Relaxed structures: BaCuSi

Films of BaCuSi with (001) faces were cut to different thicknesses. Each has the bulk's composition, and bare surfaces. Indices refer to the conventional cell of the ordered crystal (P213). The in-plane lattice was held at the bulk's, and all atoms relaxed.

BaCuSi (P213), relaxed in PBEsol:
{"group": "P2_13", "cell": {"a": 6.53}, "sites": [["Ba", "4a", 0.1247, 0.1247, 0.1247], ["Cu", "4a", 0.1003, 0.6003, 0.8997], ["Si", "4a", 0.159, 0.341, 0.659]]}

The (001) surface of BaCuSi (P213), 6.5 Å film, relaxed in r2SCAN:
12
Lattice="6.6164 0 0 0 6.6164 0 0 0 18.2202" pbc="T T F"
Ba 4.337 0.96 6.47
Si 5.557 4.09 6.865
Cu 0.194 5.928 7.065
Si 1.198 1.058 8.087
Ba 2.446 4.141 8.054
Cu 6.118 2.57 8.517
Cu 2.809 0.738 9.703
Si 4.506 2.251 10.134
Ba 5.754 5.784 10.166
Cu 3.502 3.996 11.156
Si 2.249 5.835 11.356
Ba 1.029 2.349 11.75

The (001) surface of BaCuSi (P213), 6.5 Å film, relaxed in PBEsol:
12
Lattice="6.53 0 0 0 6.53 0 0 0 18.2202" pbc="T T F"
Ba 4.258 0.946 6.54
Si 5.467 4.053 6.86
Cu 0.226 5.866 7.023
Si 1.177 1.073 8.095
Ba 2.429 4.1 8.098
Cu 6.034 2.576 8.525
Cu 2.769 0.689 9.695
Si 4.442 2.192 10.125
Ba 5.694 5.695 10.122
Cu 3.491 3.929 11.197
Si 2.202 5.742 11.36
Ba 0.993 2.319 11.68

The (001) surface of BaCuSi (P213), 9.8 Å film, relaxed in r2SCAN:
18
Lattice="6.6164 0 0 0 6.6164 0 0 0 21.4853" pbc="T T F"
Ba 4.359 0.935 6.387
Cu 0.36 5.955 6.846
Si 5.579 4.204 6.876
Si 1.097 1.093 8.069
Ba 2.468 4.114 8.117
Cu 5.944 2.605 8.542
Cu 2.706 0.69 9.718
Ba 5.728 5.79 10.006
Si 4.329 2.293 10.216
Si 2.287 5.601 11.269
Ba 0.888 2.481 11.479
Cu 3.91 3.998 11.768
Cu 0.672 5.913 12.943
Ba 4.148 0.806 13.368
Si 5.519 4.401 13.416
Si 1.038 0.896 14.609
Cu 6.257 2.647 14.639
Ba 2.258 4.243 15.098

The (001) surface of BaCuSi (P213), 9.8 Å film, relaxed in PBEsol:
18
Lattice="6.53 0 0 0 6.53 0 0 0 21.4853" pbc="T T F"
Ba 4.27 0.912 6.49
Cu 0.373 5.881 6.843
Si 5.482 4.155 6.91
Si 1.076 1.089 8.091
Ba 2.437 4.065 8.172
Cu 5.867 2.588 8.571
Cu 2.676 0.665 9.712
Ba 5.663 5.708 10.015
Si 4.27 2.254 10.227
Si 2.26 5.519 11.258
Ba 0.867 2.443 11.471
Cu 3.854 3.93 11.774
Cu 0.663 5.853 12.914
Ba 4.093 0.8 13.313
Si 5.454 4.354 13.394
Si 1.048 0.89 14.575
Cu 6.157 2.616 14.643
Ba 2.26 4.177 14.996

The (001) surface of BaCuSi (P213), 13.1 Å film, relaxed in r2SCAN:
24
Lattice="6.6164 0 0 0 6.6164 0 0 0 24.7503" pbc="T T F"
Ba 4.356 0.974 6.358
Si 5.572 4.235 6.832
Cu 0.356 5.986 6.845
Si 1.096 1.124 8.066
Ba 2.478 4.144 8.129
Cu 5.96 2.643 8.497
Cu 2.685 0.709 9.727
Ba 5.734 5.813 9.962
Si 4.349 2.288 10.17
Si 2.279 5.611 11.289
Ba 0.865 2.489 11.509
Cu 3.968 4.001 11.755
Cu 0.66 5.923 12.996
Ba 4.173 0.819 13.241
Si 5.588 4.314 13.462
Si 1.041 1.02 14.58
Ba 2.426 4.112 14.788
Cu 5.993 2.599 15.023
Cu 2.652 0.665 16.253
Ba 5.786 5.781 16.621
Si 4.404 2.184 16.684
Cu 3.664 3.939 17.906
Si 2.264 5.69 17.919
Ba 1.048 2.334 18.393

The (001) surface of BaCuSi (P213), 13.1 Å film, relaxed in PBEsol:
24
Lattice="6.53 0 0 0 6.53 0 0 0 24.7503" pbc="T T F"
Ba 4.268 0.951 6.483
Si 5.468 4.192 6.893
Cu 0.371 5.911 6.861
Si 1.085 1.12 8.108
Ba 2.446 4.099 8.2
Cu 5.888 2.627 8.548
Cu 2.659 0.685 9.746
Ba 5.672 5.739 9.99
Si 4.293 2.255 10.199
Si 2.259 5.534 11.304
Ba 0.856 2.454 11.522
Cu 3.915 3.94 11.771
Cu 0.65 5.855 12.979
Ba 4.121 0.811 13.228
Si 5.524 4.261 13.446
Si 1.028 1.01 14.551
Ba 2.407 4.056 14.76
Cu 5.924 2.58 15.005
Cu 2.623 0.638 16.203
Ba 5.711 5.696 16.55
Si 4.35 2.145 16.642
Cu 3.636 3.884 17.889
Si 2.203 5.603 17.857
Ba 1.003 2.314 18.267
